Relaxed structures: PdTa2Se5

Sheets with different numbers of (010) layers were taken from layered PdTa2Se5, stacked as in the bulk. Indices refer to the conventional cell of the ordered crystal (Cmcm). Each sheet stands free in vacuum, and its atoms and in-plane lattice relaxed.

A sheet of PdTa2Se5 (Cmcm), 1 layer, relaxed in PBE+D3(BJ):
16
Lattice="15.7536 0 0 0 3.488 0 0 0 17.829" pbc="T T F"
Se 9.779 1.744 6.487
Se 13.851 1.744 6.487
Se 0.873 0 7.662
Se 7.004 0 7.662
Pd 11.815 1.744 7.922
Se 3.938 1.744 8.065
Ta 9.575 0 8.379
Ta 14.056 0 8.379
Ta 1.698 1.744 9.45
Ta 6.179 1.744 9.45
Se 11.815 0 9.764
Pd 3.938 0 9.907
Se 8.75 1.744 10.167
Se 14.881 1.744 10.167
Se 1.903 0 11.342
Se 5.974 0 11.342

A sheet of PdTa2Se5 (Cmcm), 2 layers, relaxed in PBE+D3(BJ):
32
Lattice="15.7432 0 0 0 3.4936 0 0 0 24.2522" pbc="T T F"
Se 9.783 1.747 6.475
Se 13.832 1.747 6.475
Se 0.868 0 7.65
Se 7.003 0 7.65
Pd 11.807 1.747 7.929
Se 3.936 1.747 8.046
Ta 9.579 0 8.362
Ta 14.036 0 8.362
Ta 1.706 1.747 9.438
Ta 6.166 1.747 9.438
Se 11.807 0 9.772
Pd 3.936 0 9.889
Se 8.737 1.747 10.128
Se 14.877 1.747 10.128
Se 1.896 0 11.317
Se 5.976 0 11.317
Se 9.768 0 12.935
Se 13.847 0 12.935
Se 0.866 1.747 14.124
Se 7.006 1.747 14.124
Pd 11.807 0 14.363
Se 3.936 0 14.48
Ta 9.577 1.747 14.814
Ta 14.038 1.747 14.814
Ta 1.707 0 15.89
Ta 6.164 0 15.89
Se 11.807 1.747 16.206
Pd 3.936 1.747 16.324
Se 8.74 0 16.603
Se 14.875 0 16.603
Se 1.911 1.747 17.777
Se 5.961 1.747 17.777
